Relaxed structures: EuFe2Si2

In EuFe2Si2, one Eu atom in 5 was replaced by Ba, La or Hf. All runs used one cell of 25 atoms, in which the atoms and the lattice relaxed.

Ba substituting for Eu in EuFe2Si2 (I4/mmm), 1 in 5, spin-polarized, relaxed in PBEsol:
{"group": "I4/m", "cell": {"a": 8.866, "c": 9.885}, "sites": [["Ba", "2a", 0, 0, 0], ["Eu", "8h", 0.1002, 0.3008, 0.5], ["Fe", "4d", 0, 0.5, 0.25], ["Fe", "16i", 0.0997, 0.8004, 0.2524], ["Si", "4e", 0, 0, 0.3635], ["Si", "16i", 0.1006, 0.3022, 0.1426]]}

Ba substituting for Eu in EuFe2Si2 (I4/mmm), 1 in 5, spin-polarized, relaxed in r2SCAN (doubtful):
{"group": "I4/m", "cell": {"a": 8.918, "c": 10.676}, "sites": [["Ba", "2a", 0, 0, 0], ["Eu", "8h", 0.1031, 0.303, 0.5], ["Fe", "4d", 0, 0.5, 0.25], ["Fe", "16i", 0.0932, 0.8091, 0.2509], ["Si", "4e", 0, 0, 0.388], ["Si", "16i", 0.1036, 0.3094, 0.1302]]}

La substituting for Eu in EuFe2Si2 (I4/mmm), 1 in 5, spin-polarized, relaxed in PBEsol:
{"group": "I4/m", "cell": {"a": 8.837, "c": 9.736}, "sites": [["Eu", "8h", 0.1001, 0.2997, 0.5], ["Fe", "4d", 0, 0.5, 0.25], ["Fe", "16i", 0.1002, 0.7999, 0.2501], ["La", "2a", 0, 0, 0], ["Si", "4e", 0, 0, 0.362], ["Si", "16i", 0.1003, 0.3013, 0.1389]]}

La substituting for Eu in EuFe2Si2 (I4/mmm), 1 in 5, spin-polarized, relaxed in r2SCAN (doubtful):
{"group": "I4/m", "cell": {"a": 8.882, "c": 10.504}, "sites": [["Eu", "8h", 0.1019, 0.3017, 0.5], ["Fe", "4d", 0, 0.5, 0.25], ["Fe", "16i", 0.0945, 0.8086, 0.2489], ["La", "2a", 0, 0, 0], ["Si", "4e", 0, 0, 0.3871], ["Si", "16i", 0.1022, 0.3071, 0.1254]]}

Hf substituting for Eu in EuFe2Si2 (I4/mmm), 1 in 5, spin-polarized, relaxed in PBEsol (doubtful):
{"group": "I4/m", "cell": {"a": 8.728, "c": 9.569}, "sites": [["Eu", "8h", 0.0995, 0.2997, 0.5], ["Fe", "4d", 0, 0.5, 0.25], ["Fe", "16i", 0.0989, 0.8007, 0.2463], ["Hf", "2a", 0, 0, 0], ["Si", "4e", 0, 0, 0.3641], ["Si", "16i", 0.1011, 0.2989, 0.1325]]}

Hf substituting for Eu in EuFe2Si2 (I4/mmm), 1 in 5, spin-polarized, relaxed in r2SCAN (doubtful):
{"group": "I4/m", "cell": {"a": 8.635, "c": 10.538}, "sites": [["Eu", "8h", 0.0982, 0.3016, 0.5], ["Fe", "4d", 0, 0.5, 0.25], ["Fe", "16i", 0.1003, 0.8006, 0.2495], ["Hf", "2a", 0, 0, 0], ["Si", "4e", 0, 0, 0.3836], ["Si", "16i", 0.0987, 0.2941, 0.1153]]}
